Relaxed structures: FeCo

In FeCo, every Fe atom was replaced by Si or Mn. Each began in the structure of FeCo, and the atoms and the lattice relaxed within its symmetry.

MnCo (Pm-3m), spin-polarized, relaxed in PBE (VASP):
{"group": "Pm-3m", "cell": {"a": 2.852}, "sites": [["Co", "1b", 0.5, 0.5, 0.5], ["Mn", "1a", 0, 0, 0]]}
